Relaxed structures: SrCuMnSe3

Films of SrCuMnSe3 with (110) faces were cut to different thicknesses. Each has the bulk's composition, and bare surfaces. Indices refer to the conventional cell of the ordered crystal (Cmcm). The in-plane lattice was held at the bulk's, and all atoms relaxed.

The (110) surface of SrCuMnSe3 (Cmcm), 3.7 Å film, spin-polarized, relaxed in r2SCAN:
12
Lattice="9.94 0 0 0 6.9218 0 0 0 16.4812" pbc="T T F"
Se 5.341 0.891 6.916
Se 9.569 0.891 6.916
Cu 7.455 6.877 7.086
Se 2.485 5.957 7.439
Sr 2.485 2.069 7.742
Mn 0 5.765 8.241
Mn 4.97 5.765 8.241
Sr 7.455 2.54 8.739
Se 7.455 5.574 9.042
Cu 2.485 4.654 9.395
Se 0.371 3.718 9.565
Se 4.599 3.718 9.565

The (110) surface of SrCuMnSe3 (Cmcm), 3.7 Å film, spin-polarized, relaxed in PBEsol:
12
Lattice="9.7358 0 0 0 6.7715 0 0 0 16.4812" pbc="T T F"
Se 5.224 0.862 6.909
Se 9.38 0.862 6.909
Cu 7.302 6.651 7.144
Se 2.434 5.833 7.352
Sr 2.434 2.055 7.744
Mn 0 5.64 8.241
Mn 4.868 5.64 8.241
Sr 7.302 2.454 8.737
Se 7.302 5.448 9.129
Cu 2.434 4.63 9.337
Se 0.356 3.647 9.572
Se 4.512 3.647 9.572

The (110) surface of SrCuMnSe3 (Cmcm), 7.5 Å film, spin-polarized, relaxed in r2SCAN:
24
Lattice="9.94 0 0 0 6.9218 0 0 0 20.2285" pbc="T T F"
Cu 7.455 0.084 6.652
Se 5.306 0.851 6.841
Se 9.604 0.851 6.841
Sr 2.485 2.271 7.281
Se 7.455 4.949 7.853
Se 2.485 6.452 8.43
Mn 5.028 5.894 8.475
Mn 9.882 5.894 8.475
Sr 7.455 2.115 9.048
Se 0.511 3.472 9.362
Se 4.459 3.472 9.362
Cu 2.485 4.705 10.104
Cu 7.455 5.669 10.124
Se 5.481 6.902 10.867
Se 9.429 6.902 10.867
Sr 2.485 1.338 11.181
Se 7.455 3.922 11.798
Mn 0.058 4.481 11.754
Mn 4.912 4.481 11.754
Se 2.485 5.425 12.375
Sr 7.455 1.182 12.947
Se 0.336 2.602 13.388
Se 4.634 2.602 13.388
Cu 2.485 3.368 13.576

The (110) surface of SrCuMnSe3 (Cmcm), 7.5 Å film, spin-polarized, relaxed in PBEsol:
24
Lattice="9.7358 0 0 0 6.7715 0 0 0 20.2285" pbc="T T F"
Cu 7.302 0.015 6.852
Se 5.191 0.882 6.989
Se 9.413 0.882 6.989
Sr 2.434 2.347 7.286
Se 7.302 4.719 7.911
Se 2.434 6.288 8.276
Mn 4.963 5.754 8.498
Mn 9.641 5.754 8.498
Sr 7.302 2.018 9.195
Se 0.474 3.407 9.388
Se 4.394 3.407 9.388
Cu 2.434 4.674 10.068
Cu 7.302 5.475 10.16
Se 5.342 6.742 10.84
Se 9.261 6.742 10.84
Sr 2.434 1.359 11.034
Mn 0.095 4.395 11.731
Mn 4.773 4.395 11.731
Se 7.302 3.861 11.953
Se 2.434 5.43 12.317
Sr 7.302 1.03 12.943
Se 0.323 2.496 13.239
Se 4.545 2.496 13.239
Cu 2.434 3.363 13.376

The (110) surface of SrCuMnSe3 (Cmcm), 11.2 Å film, spin-polarized, relaxed in r2SCAN:
36
Lattice="9.94 0 0 0 6.9218 0 0 0 23.9758" pbc="T T F"
Cu 7.455 6.887 6.629
Se 5.314 0.775 6.794
Se 9.596 0.775 6.794
Sr 2.485 2.313 7.224
Se 7.455 4.855 7.856
Se 2.485 6.409 8.254
Mn 5.025 5.818 8.422
Mn 9.885 5.818 8.422
Sr 7.455 1.994 9.002
Se 0.497 3.46 9.363
Se 4.473 3.46 9.363
Cu 2.485 4.701 9.963
Cu 7.455 5.598 10.13
Se 5.489 6.884 10.746
Se 9.421 6.884 10.746
Sr 2.485 1.361 10.944
Se 7.455 3.754 11.722
Mn 0 4.609 11.988
Mn 4.97 4.609 11.988
Se 2.485 5.464 12.254
Sr 7.455 0.935 13.032
Se 0.519 2.333 13.23
Se 4.451 2.333 13.23
Cu 2.485 3.62 13.846
Cu 7.455 4.517 14.013
Se 5.467 5.758 14.613
Se 9.443 5.758 14.613
Sr 2.485 0.302 14.974
Mn 0.055 3.4 15.554
Mn 4.915 3.4 15.554
Se 7.455 2.809 15.722
Se 2.485 4.363 16.12
Sr 7.455 6.905 16.752
Se 0.344 1.521 17.182
Se 4.626 1.521 17.182
Cu 2.485 2.331 17.346

The (110) surface of SrCuMnSe3 (Cmcm), 11.2 Å film, spin-polarized, relaxed in PBEsol:
36
Lattice="9.7358 0 0 0 6.7715 0 0 0 23.9758" pbc="T T F"
Cu 7.302 6.744 6.772
Se 5.172 0.803 6.939
Se 9.432 0.803 6.939
Sr 2.434 2.41 7.301
Se 7.302 4.716 7.933
Se 2.434 6.271 8.188
Mn 4.951 5.71 8.495
Mn 9.653 5.71 8.495
Sr 7.302 1.927 9.093
Se 0.44 3.412 9.45
Se 4.428 3.412 9.45
Cu 2.434 4.657 9.955
Cu 7.302 5.494 10.177
Se 5.339 6.754 10.783
Se 9.264 6.754 10.783
Sr 2.434 1.354 10.91
Se 7.302 3.654 11.742
Mn 0 4.509 11.988
Mn 4.868 4.509 11.988
Se 2.434 5.363 12.234
Sr 7.302 0.892 13.065
Se 0.471 2.263 13.192
Se 4.396 2.263 13.192
Cu 2.434 3.524 13.799
Cu 7.302 4.361 14.021
Se 5.308 5.605 14.526
Se 9.296 5.605 14.526
Sr 2.434 0.319 14.883
Mn 0.083 3.308 15.481
Mn 4.785 3.308 15.481
Se 7.302 2.747 15.788
Se 2.434 4.302 16.043
Sr 7.302 6.608 16.675
Se 0.304 1.443 17.037
Se 4.564 1.443 17.037
Cu 2.434 2.274 17.204
